Computed properties of PbZn3Se2Te2 (Pmm2)

This crystal was modelled from CdZn3Se2Te2 (Pmm2; itself made from ZnTe by substitution) by replacing Cd by Pb.

VASP relaxed the cell in PBEsol, with PBE PAW potentials (Zn, Se, Te, Pb_d), a 450 eV cutoff, Gaussian smearing of 0.02 eV. That geometry also served for the hybrid HSE06 (VASP) and TASK (GPAW). A copy was also relaxed with the machine-learned potential PET-OMat-S+D3(BJ).

Computing times, on virtual CPUs of a shared Intel Xeon server
Method | k-points | One run
PBEsol (VASP) | 6×6×2 | not given
TASK (GPAW) | 6×6×2 | 5 min on 4 CPUs
HSE06 (VASP) | 4×4×1 | not given
r2SCANh (VASP) | 4×4×1 | not given
PET-OMat-S+D3(BJ) | n/a | under 1 s on 1 CPU
One run is the wall time to compute the 8-atom cell from scratch, at fixed geometry with those k-points, plus any analysis of its bands, orbitals and charges, which differs between methods.

A machine-learned potential finds that this structure, once disturbed, distorts and gains at least 25 meV per atom. Spin-orbit coupling is left out of the properties listed below, though the crystal holds Pb and Te. TASK is a meta-GGA for band gaps, whose exchange depends strongly on the kinetic energy density, with LDA correlation.

The crystal is orthorhombic, Pmm2 (No. 25), with a = 4.199 Å, b = 4.290 Å, c = 12.731 Å. Its sites are Zn 1a (0, 0, 0.2673), 1d (1/2, 1/2, 0.4722), 1d (1/2, 1/2, 0.0269); Se 1c (1/2, 0, 0.3715), 1b (0, 1/2, 0.5746); Pb 1a (0, 0, 0.7303); Te 1c (1/2, 0, 0.9085), 1b (0, 1/2, 0.1486).

Property | Method and value
Band gap (eV) | PBEsol gives 0.62, HSE06 gives 1.32, TASK gives 1.62
Formation energy (eV/atom) | PBEsol gives −0.389, PET-OMat-S+D3(BJ) gives −0.391
Volume per atom (Å³) | PBEsol gives 28.66, PET-OMat-S+D3(BJ) gives 29.13
Harmonic-mean electron mass (m_e) | PBEsol gives 0.246, TASK gives 0.330
Highest TO phonon at Γ (cm⁻¹) | PBEsol gives 202, PET-OMat-S+D3(BJ) gives 203

In PBEsol the gap is indirect; the valence edge is mainly Se p and Te p.

At 0 K, PBEsol finds it unstable against strain.